Relaxed structures: KAuC2

In KAuC2, every C atom was replaced by Si or Ge. Each began in the structure of KAuC2, and the atoms and the lattice relaxed within its symmetry.

KAuC2 (P4/mmm), relaxed in optPBE-vdW (VASP):
{"group": "P4/mmm", "cell": {"a": 4.266, "c": 5.24}, "sites": [["Au", "1d", 0.5, 0.5, 0.5], ["C", "2h", 0.5, 0.5, 0.1189], ["K", "1a", 0, 0, 0]]}

KAuC2 (P4/mmm), relaxed in LDA (ABINIT):
{"group": "P4/mmm", "cell": {"a": 4.096, "c": 5.142}, "sites": [["Au", "1d", 0.5, 0.5, 0.5], ["C", "2h", 0.5, 0.5, 0.1207], ["K", "1a", 0, 0, 0]]}

KAuSi2 (P4/mmm), unstable to distortion according to a learned potential, relaxed in PBEsol (VASP):
{"group": "P4/mmm", "cell": {"a": 4.943, "c": 6.683}, "sites": [["Au", "1d", 0.5, 0.5, 0.5], ["K", "1a", 0, 0, 0], ["Si", "2h", 0.5, 0.5, 0.1551]]}

KAuSi2 (P4/mmm), unstable to distortion according to a learned potential, relaxed in r2SCAN (our DFT code):
{"group": "P4/mmm", "cell": {"a": 4.995, "c": 6.686}, "sites": [["Au", "1d", 0.5, 0.5, 0.5], ["K", "1a", 0, 0, 0], ["Si", "2h", 0.5, 0.5, 0.1542]]}

KAuSi2 (P4/mmm), unstable to distortion according to a learned potential, relaxed in optPBE-vdW (VASP):
{"group": "P4/mmm", "cell": {"a": 4.954, "c": 6.762}, "sites": [["Au", "1d", 0.5, 0.5, 0.5], ["K", "1a", 0, 0, 0], ["Si", "2h", 0.5, 0.5, 0.1537]]}

KAuGe2 (P4/mmm), unstable to distortion according to a learned potential, relaxed in PBEsol (VASP):
{"group": "P4/mmm", "cell": {"a": 4.997, "c": 6.87}, "sites": [["Au", "1d", 0.5, 0.5, 0.5], ["Ge", "2h", 0.5, 0.5, 0.1563], ["K", "1a", 0, 0, 0]]}

KAuGe2 (P4/mmm), unstable to distortion according to a learned potential, relaxed in r2SCAN (our DFT code):
{"group": "P4/mmm", "cell": {"a": 5.044, "c": 6.879}, "sites": [["Au", "1d", 0.5, 0.5, 0.5], ["Ge", "2h", 0.5, 0.5, 0.1554], ["K", "1a", 0, 0, 0]]}

KAuGe2 (P4/mmm), unstable to distortion according to a learned potential, relaxed in optPBE-vdW (VASP):
{"group": "P4/mmm", "cell": {"a": 5.014, "c": 6.992}, "sites": [["Au", "1d", 0.5, 0.5, 0.5], ["Ge", "2h", 0.5, 0.5, 0.1552], ["K", "1a", 0, 0, 0]]}

KAuGe2 (P4/mmm), unstable to distortion according to a learned potential, relaxed in LDA (ABINIT):
{"group": "P4/mmm", "cell": {"a": 4.852, "c": 6.804}, "sites": [["Au", "1d", 0.5, 0.5, 0.5], ["Ge", "2h", 0.5, 0.5, 0.1566], ["K", "1a", 0, 0, 0]]}
